Relaxed structures: SnPtS2Se2

Sheets with different numbers of (100) layers were taken from layered SnPtS2Se2, stacked as in the bulk. Indices refer to the conventional cell of the ordered crystal (C2/m). Each sheet stands free in vacuum, and its atoms and in-plane lattice relaxed.

SnPtS2Se2 (C2/m), relaxed in PBE+D3(BJ):
{"group": "C2/m", "cell": {"a": 12.891, "b": 3.685, "c": 6.386, "beta": 117.13}, "sites": [["Pt", "2a", 0, 0, 0], ["S", "4i", 0.1095, 0.5, 0.2475], ["Se", "4i", 0.1353, 0, 0.8104], ["Sn", "2d", 0, 0.5, 0.5]]}

A sheet of SnPtS2Se2 (C2/m), 1 layer, relaxed in PBE+D3(BJ):
6
Lattice="6.3484 0 0 0 3.6805 0 0 0 16.1048" pbc="T T F"
Se 1.99 0 6.482
S 5.421 1.84 6.796
Pt 0 0 8.052
Sn 3.174 1.84 8.052
S 0.927 1.84 9.309
Se 4.358 0 9.623

A sheet of SnPtS2Se2 (C2/m), 2 layers, relaxed in PBE+D3(BJ):
12
Lattice="6.3683 0 0 0 3.6836 0 0 0 21.8418" pbc="T T F"
Se 1.988 0 6.495
S 5.459 1.842 6.831
Sn 3.182 1.842 8.048
Pt 0.005 0 8.093
S 0.954 1.842 9.343
Se 4.36 0 9.62
Se 5.444 1.842 12.222
S 2.482 0 12.498
Pt 3.431 1.842 13.749
Sn 0.254 0 13.794
S 4.345 0 15.011
Se 1.448 1.842 15.347

A sheet of SnPtS2Se2 (C2/m), 3 layers, relaxed in PBE+D3(BJ):
18
Lattice="6.3728 0 0 0 3.6832 0 0 0 27.5788" pbc="T T F"
Se 1.982 0 6.476
S 5.455 1.842 6.811
Sn 3.177 1.842 8.03
Pt 6.371 0 8.072
S 0.947 1.842 9.323
Se 4.356 0 9.6
Se 5.441 1.842 12.233
S 2.503 0 12.532
Sn 0.252 0 13.789
Pt 3.438 1.842 13.789
S 4.373 0 15.047
Se 1.435 1.842 15.346
Se 2.52 0 17.979
S 5.929 1.842 18.255
Pt 0.506 0 19.506
Sn 3.699 1.842 19.549
S 1.421 1.842 20.768
Se 4.894 0 21.102
